Relaxed structures: Ca2GeS4

Films of Ca2GeS4 were cut with (001) or (010) faces. Each has the bulk's composition, and bare surfaces. Indices refer to the conventional cell of the ordered crystal (Fddd). The in-plane lattice was held at the bulk's, and all atoms relaxed.

The (001) surface of Ca2GeS4 (Fddd), 11.3 Å film, relaxed in HSE06:
21
Lattice="7.2051 -0.0028 0 -3.2117 6.4497 0 0 0 22.8029" pbc="T T F"
S 5.505 0.347 6.459
S -1.512 6.099 6.459
Ge 3.603 -0.001 7.53
Ca 0.454 1.836 7.709
Ca 3.539 4.611 7.709
S 3.108 1.85 8.702
S 0.886 4.597 8.702
S -0.541 1.823 10.281
S 4.534 4.624 10.281
Ge 0 0 11.401
Ca 4.026 1.967 11.401
Ca -0.032 4.48 11.401
S 1.873 0.328 12.522
S 2.121 6.119 12.522
S 3.721 2.841 14.101
S 0.272 3.606 14.101
Ca 1.442 1.225 15.093
Ca 2.552 5.222 15.093
Ge -1.606 3.225 15.273
S 6.134 1.363 16.344
S -2.141 5.084 16.344

The (001) surface of Ca2GeS4 (Fddd), 11.3 Å film, relaxed in PBEsol:
21
Lattice="7.1211 -0.0001 0 -3.1719 6.3757 0 0 0 22.8029" pbc="T T F"
S 5.467 0.35 6.491
S -1.517 6.026 6.491
Ge 3.561 0 7.567
Ca 0.44 1.826 7.736
Ca 3.509 4.549 7.736
S 3.056 1.852 8.741
S 0.893 4.523 8.741
S -0.551 1.825 10.276
S 4.5 4.551 10.276
Ge 0 0 11.401
Ca 3.97 1.952 11.401
Ca -0.021 4.424 11.401
S 1.879 0.319 12.527
S 2.07 6.056 12.527
S 3.652 2.815 14.062
S 0.297 3.561 14.062
Ca 1.439 1.207 15.067
Ca 2.51 5.168 15.067
Ge -1.586 3.188 15.236
S 6.071 1.326 16.312
S -2.122 5.05 16.312

The (001) surface of Ca2GeS4 (Fddd), 11.3 Å film, relaxed in r2SCAN:
21
Lattice="7.1961 -0.0009 0 -3.206 6.4424 0 0 0 22.8029" pbc="T T F"
S 5.498 0.358 6.465
S -1.508 6.084 6.465
Ge 3.598 0 7.54
Ca 0.452 1.839 7.709
Ca 3.538 4.602 7.709
S 3.098 1.849 8.714
S 0.892 4.593 8.714
S -0.54 1.822 10.277
S 4.53 4.62 10.277
Ge 0 0 11.401
Ca 4.02 1.966 11.401
Ca -0.03 4.475 11.401
S 1.872 0.328 12.526
S 2.118 6.114 12.526
S 3.715 2.845 14.089
S 0.275 3.597 14.089
Ca 1.445 1.224 15.094
Ca 2.545 5.218 15.094
Ge -1.603 3.221 15.263
S 6.119 1.36 16.338
S -2.129 5.082 16.338

The (010) surface of Ca2GeS4 (Fddd), 12.1 Å film, relaxed in HSE06:
28
Lattice="8.4586 -0.0102 0 -3.3912 6.783 0 0 0 24.9228" pbc="T T F"
S 1.551 1.027 6.55
S 3.516 5.746 6.55
Ca 2.534 3.386 7.381
Ge 0 0 7.754
Ca 4.229 -0.005 8.547
S 7.017 0.949 9.203
S -1.95 5.824 9.203
S 4.147 2.676 9.492
S 0.92 4.096 9.492
Ca -1.696 3.391 10.407
Ge 2.534 3.386 10.857
Ca 0 0 11.415
S 2.022 1.741 12.233
S 3.045 5.032 12.233
S 6.252 1.736 12.69
S -1.184 5.037 12.69
Ca 4.229 -0.005 13.508
Ge -1.696 3.391 14.065
Ca 2.534 3.386 14.516
S -0.082 2.682 15.431
S 5.149 4.091 15.431
S 2.788 0.954 15.719
S 2.28 5.819 15.719
Ca 0 0 16.376
Ge 4.229 -0.005 17.169
Ca -1.696 3.391 17.542
S 5.78 1.022 18.373
S -0.713 5.751 18.373

The (010) surface of Ca2GeS4 (Fddd), 12.1 Å film, relaxed in PBEsol:
28
Lattice="8.3861 0.0003 0 -3.3537 6.708 0 0 0 24.9228" pbc="T T F"
S 1.593 0.986 6.61
S 3.44 5.722 6.61
Ca 2.516 3.354 7.431
Ge 0 0 7.817
Ca 4.193 0 8.533
S 6.935 0.947 9.268
S -1.902 5.761 9.268
S 4.151 2.656 9.493
S 0.881 4.052 9.493
Ca -1.677 3.354 10.461
Ge 2.516 3.354 10.852
Ca 0 0 11.451
S 2.026 1.698 12.238
S 3.006 5.01 12.238
S 6.219 1.699 12.685
S -1.187 5.01 12.685
Ca 4.193 0 13.472
Ge -1.677 3.354 14.071
Ca 2.516 3.354 14.462
S -0.042 2.656 15.43
S 5.074 4.052 15.43
S 2.742 0.947 15.654
S 2.291 5.762 15.654
Ca 0 0 16.39
Ge 4.193 0 17.106
Ca -1.677 3.354 17.492
S 5.786 0.986 18.312
S -0.753 5.722 18.312

The (010) surface of Ca2GeS4 (Fddd), 12.1 Å film, relaxed in r2SCAN:
28
Lattice="8.4519 -0.0101 0 -3.3884 6.7774 0 0 0 24.9228" pbc="T T F"
S 1.55 1.025 6.555
S 3.514 5.742 6.555
Ca 2.532 3.384 7.384
Ge 0 0 7.764
Ca 4.226 -0.005 8.544
S 7.01 0.95 9.215
S -1.947 5.818 9.215
S 4.152 2.676 9.491
S 0.912 4.091 9.491
Ca -1.694 3.389 10.421
Ge 2.532 3.384 10.852
Ca 0 0 11.426
S 2.025 1.734 12.228
S 3.039 5.033 12.228
S 6.251 1.729 12.695
S -1.187 5.038 12.695
Ca 4.226 -0.005 13.497
Ge -1.694 3.389 14.071
Ca 2.532 3.384 14.502
S -0.074 2.681 15.432
S 5.138 4.086 15.432
S 2.784 0.955 15.708
S 2.279 5.812 15.708
Ca 0 0 16.379
Ge 4.226 -0.005 17.159
Ca -1.694 3.389 17.539
S 5.776 1.02 18.368
S -0.712 5.747 18.368
